Tetragonal Li2HOCl from first principles

The starting structure is a calculated one from the Alexandria database (agm005000878).

Method
We optimised the atoms and lattice with plane-wave r2SCAN+D3(BJ) in our DFT code, keeping the symmetry. We then ran the hybrid HSE06+D3(BJ) (VASP) on the result. For comparison we relaxed it with rVV10 (our DFT code) and the machine-learned potential SevenNet-l3i5+D3(BJ).

Computing times, on virtual CPUs of a shared AMD EPYC server
Method | k-points | One run
r2SCAN+D3(BJ) (our DFT code) | 6×6×6 | 14 s on 1 CPU
r2SCAN+D3(BJ) (VASP) | 6×6×6 | not given
rVV10 (our DFT code) | 6×6×6 | 11 s on 1 CPU
r2SCAN+rVV10 (VASP) | 6×6×6 | not given
TASK (VASP) | 6×6×6 | not given
HSE06+D3(BJ) (VASP) | 4×4×4 | not given
HSE06+D3(BJ) (our DFT code) | 4×4×4 | 20 s on 1 CPU
SevenNet-l3i5+D3(BJ) | n/a | under 1 s on 1 CPU
One run is the wall time to compute the 5-atom cell from scratch, at fixed geometry with those k-points, plus any analysis of its bands, orbitals and charges, which differs between methods.

Structure
The crystal is tetragonal, P4mm (No. 99), with a = 3.874 Å, c = 3.691 Å. Its sites are H 1a (0, 0, 0.370); Li 2c (0, 1/2, 0.019); O 1a (0, 0, 0.109); Cl 1b (1/2, 1/2, 0.602). Li has 2 Cl at 2.47 and 2 O at 1.96 Å.

Properties
Property | Method and value
Band gap (eV) | r2SCAN+D3(BJ) gives 6.13, HSE06+D3(BJ) gives 7.10, rVV10 gives 5.14
Formation energy (eV/atom) | r2SCAN+D3(BJ) gives −1.861, rVV10 gives −1.811, SevenNet-l3i5+D3(BJ) gives −1.746
Volume per atom (Å³) | r2SCAN+D3(BJ) gives 11.08, rVV10 gives 11.72, SevenNet-l3i5+D3(BJ) gives 10.92
Bulk modulus (GPa) | rVV10 gives 30, SevenNet-l3i5+D3(BJ) gives 41
Harmonic-mean electron mass (m_e) | r2SCAN+D3(BJ) gives 0.505, rVV10 gives 0.504
Harmonic-mean hole mass (m_e) | r2SCAN+D3(BJ) gives 1.39
Shear modulus (GPa) | rVV10 gives 14, SevenNet-l3i5+D3(BJ) gives 24

In r2SCAN+D3(BJ) the gap is indirect; the valence edge is mainly O p and Cl p.

Stability
At 0 K, rVV10 finds no imaginary vibration at the zone centre.